Relaxed structures: Ti4CoCu8Al3

Hydrostatic pressure was applied to Ti4CoCu8Al3. The atoms and the lattice relaxed at each pressure.

Ti4CoCu8Al3 (P4/mmm), spin-polarized, unstable to distortion according to a learned potential, relaxed in r2SCAN:
{"group": "P4/mmm", "cell": {"a": 2.887, "c": 25.678}, "sites": [["Al", "1b", 0, 0, 0.5], ["Al", "2g", 0, 0, 0.2448], ["Co", "1a", 0, 0, 0], ["Cu", "2h", 0.5, 0.5, 0.0523], ["Cu", "2h", 0.5, 0.5, 0.1864], ["Cu", "2h", 0.5, 0.5, 0.3033], ["Cu", "2h", 0.5, 0.5, 0.4416], ["Ti", "2g", 0, 0, 0.1175], ["Ti", "2g", 0, 0, 0.3723]]}

Ti4CoCu8Al3 (P4/mmm), at 4 GPa, spin-polarized, relaxed in r2SCAN:
{"group": "P4/mmm", "cell": {"a": 2.861, "c": 25.446}, "sites": [["Al", "1b", 0, 0, 0.5], ["Al", "2g", 0, 0, 0.2451], ["Co", "1a", 0, 0, 0], ["Cu", "2h", 0.5, 0.5, 0.0525], ["Cu", "2h", 0.5, 0.5, 0.1866], ["Cu", "2h", 0.5, 0.5, 0.3035], ["Cu", "2h", 0.5, 0.5, 0.4417], ["Ti", "2g", 0, 0, 0.1179], ["Ti", "2g", 0, 0, 0.3724]]}

Ti4CoCu8Al3 (P4/mmm), at 4 GPa, spin-polarized, relaxed in PBEsol:
{"group": "P4/mmm", "cell": {"a": 2.844, "c": 25.266}, "sites": [["Al", "1b", 0, 0, 0.5], ["Al", "2g", 0, 0, 0.2443], ["Co", "1a", 0, 0, 0], ["Cu", "2h", 0.5, 0.5, 0.0516], ["Cu", "2h", 0.5, 0.5, 0.1849], ["Cu", "2h", 0.5, 0.5, 0.3038], ["Cu", "2h", 0.5, 0.5, 0.4406], ["Ti", "2g", 0, 0, 0.1168], ["Ti", "2g", 0, 0, 0.3721]]}

Ti4CoCu8Al3 (P4/mmm), at 8 GPa, spin-polarized, relaxed in r2SCAN:
{"group": "P4/mmm", "cell": {"a": 2.838, "c": 25.253}, "sites": [["Al", "1b", 0, 0, 0.5], ["Al", "2g", 0, 0, 0.2453], ["Co", "1a", 0, 0, 0], ["Cu", "2h", 0.5, 0.5, 0.0527], ["Cu", "2h", 0.5, 0.5, 0.1869], ["Cu", "2h", 0.5, 0.5, 0.3037], ["Cu", "2h", 0.5, 0.5, 0.4418], ["Ti", "2g", 0, 0, 0.1182], ["Ti", "2g", 0, 0, 0.3725]]}

Ti4CoCu8Al3 (P4/mmm), at 8 GPa, spin-polarized, relaxed in PBEsol:
{"group": "P4/mmm", "cell": {"a": 2.817, "c": 25.155}, "sites": [["Al", "1b", 0, 0, 0.5], ["Al", "2g", 0, 0, 0.2447], ["Co", "1a", 0, 0, 0], ["Cu", "2h", 0.5, 0.5, 0.052], ["Cu", "2h", 0.5, 0.5, 0.1855], ["Cu", "2h", 0.5, 0.5, 0.3041], ["Cu", "2h", 0.5, 0.5, 0.4408], ["Ti", "2g", 0, 0, 0.1174], ["Ti", "2g", 0, 0, 0.3723]]}

Ti4CoCu8Al3 (P4/mmm), at 12 GPa, spin-polarized, relaxed in r2SCAN:
{"group": "P4/mmm", "cell": {"a": 2.817, "c": 25.079}, "sites": [["Al", "1b", 0, 0, 0.5], ["Al", "2g", 0, 0, 0.2455], ["Co", "1a", 0, 0, 0], ["Cu", "2h", 0.5, 0.5, 0.0529], ["Cu", "2h", 0.5, 0.5, 0.1872], ["Cu", "2h", 0.5, 0.5, 0.3038], ["Cu", "2h", 0.5, 0.5, 0.4418], ["Ti", "2g", 0, 0, 0.1185], ["Ti", "2g", 0, 0, 0.3726]]}

Ti4CoCu8Al3 (P4/mmm), at 12 GPa, spin-polarized, relaxed in PBEsol:
{"group": "P4/mmm", "cell": {"a": 2.791, "c": 25.065}, "sites": [["Al", "1b", 0, 0, 0.5], ["Al", "2g", 0, 0, 0.2451], ["Co", "1a", 0, 0, 0], ["Cu", "2h", 0.5, 0.5, 0.0524], ["Cu", "2h", 0.5, 0.5, 0.1861], ["Cu", "2h", 0.5, 0.5, 0.3043], ["Cu", "2h", 0.5, 0.5, 0.441], ["Ti", "2g", 0, 0, 0.1179], ["Ti", "2g", 0, 0, 0.3726]]}

Ti4CoCu8Al3 (P4/mmm), at 16 GPa, spin-polarized, relaxed in r2SCAN:
{"group": "P4/mmm", "cell": {"a": 2.797, "c": 24.925}, "sites": [["Al", "1b", 0, 0, 0.5], ["Al", "2g", 0, 0, 0.2457], ["Co", "1a", 0, 0, 0], ["Cu", "2h", 0.5, 0.5, 0.053], ["Cu", "2h", 0.5, 0.5, 0.1874], ["Cu", "2h", 0.5, 0.5, 0.304], ["Cu", "2h", 0.5, 0.5, 0.4418], ["Ti", "2g", 0, 0, 0.1187], ["Ti", "2g", 0, 0, 0.3727]]}

Ti4CoCu8Al3 (P4/mmm), at 16 GPa, spin-polarized, relaxed in PBEsol:
{"group": "P4/mmm", "cell": {"a": 2.766, "c": 25.02}, "sites": [["Al", "1b", 0, 0, 0.5], ["Al", "2g", 0, 0, 0.2455], ["Co", "1a", 0, 0, 0], ["Cu", "2h", 0.5, 0.5, 0.0529], ["Cu", "2h", 0.5, 0.5, 0.1867], ["Cu", "2h", 0.5, 0.5, 0.3045], ["Cu", "2h", 0.5, 0.5, 0.4412], ["Ti", "2g", 0, 0, 0.1185], ["Ti", "2g", 0, 0, 0.3728]]}
